Relaxed structures: Ta3Au

In Ta3Au, one Au atom in 8 was replaced by V or Cr. All runs used one cell of 32 atoms, in which the atoms and the lattice relaxed.

V substituting for Au in Ta3Au (Pm-3n), 1 in 8, relaxed in r2SCAN:
{"group": "Im-3", "cell": {"a": 10.407}, "sites": [["Au", "6b", 0, 0, 0.5], ["Au", "8c", 0.25, 0.25, 0.25], ["Ta", "24g", 0, 0.1247, 0.2426], ["Ta", "24g", 0, 0.3756, 0.2528], ["V", "2a", 0, 0, 0]]}

V substituting for Au in Ta3Au (Pm-3n), 1 in 8, relaxed in PBEsol:
{"group": "Im-3", "cell": {"a": 10.343}, "sites": [["Au", "6b", 0, 0, 0.5], ["Au", "8c", 0.25, 0.25, 0.25], ["Ta", "24g", 0, 0.1243, 0.2435], ["Ta", "24g", 0, 0.3754, 0.2525], ["V", "2a", 0, 0, 0]]}

V substituting for Au in Ta3Au (Pm-3n), 1 in 8, relaxed in r2SCAN+rVV10:
{"group": "Im-3", "cell": {"a": 10.373}, "sites": [["Au", "6b", 0, 0, 0.5], ["Au", "8c", 0.25, 0.25, 0.25], ["Ta", "24g", 0, 0.1247, 0.2429], ["Ta", "24g", 0, 0.3756, 0.2528], ["V", "2a", 0, 0, 0]]}

V substituting for Au in Ta3Au (Pm-3n), 1 in 8, relaxed in HSE06:
{"group": "Im-3", "cell": {"a": 10.415}, "sites": [["Au", "6b", 0, 0, 0.5], ["Au", "8c", 0.25, 0.25, 0.25], ["Ta", "24g", 0, 0.1258, 0.2402], ["Ta", "24g", 0, 0.3763, 0.2538], ["V", "2a", 0, 0, 0]]}

Cr substituting for Au in Ta3Au (Pm-3n), 1 in 8, relaxed in r2SCAN:
{"group": "Im-3", "cell": {"a": 10.394}, "sites": [["Au", "6b", 0, 0, 0.5], ["Au", "8c", 0.25, 0.25, 0.25], ["Cr", "2a", 0, 0, 0], ["Ta", "24g", 0, 0.124, 0.242], ["Ta", "24g", 0, 0.3751, 0.2521]]}

Cr substituting for Au in Ta3Au (Pm-3n), 1 in 8, relaxed in PBEsol:
{"group": "Im-3", "cell": {"a": 10.331}, "sites": [["Au", "6b", 0, 0, 0.5], ["Au", "8c", 0.25, 0.25, 0.25], ["Cr", "2a", 0, 0, 0], ["Ta", "24g", 0, 0.1236, 0.2428], ["Ta", "24g", 0, 0.375, 0.2518]]}

Cr substituting for Au in Ta3Au (Pm-3n), 1 in 8, relaxed in r2SCAN+rVV10:
{"group": "Im-3", "cell": {"a": 10.36}, "sites": [["Au", "6b", 0, 0, 0.5], ["Au", "8c", 0.25, 0.25, 0.25], ["Cr", "2a", 0, 0, 0], ["Ta", "24g", 0, 0.1239, 0.2423], ["Ta", "24g", 0, 0.3751, 0.2521]]}

Cr substituting for Au in Ta3Au (Pm-3n), 1 in 8, relaxed in HSE06:
{"group": "Im-3", "cell": {"a": 10.4}, "sites": [["Au", "6b", 0, 0, 0.5], ["Au", "8c", 0.25, 0.25, 0.25], ["Cr", "2a", 0, 0, 0], ["Ta", "24g", 0, 0.1248, 0.2399], ["Ta", "24g", 0, 0.3757, 0.2532]]}
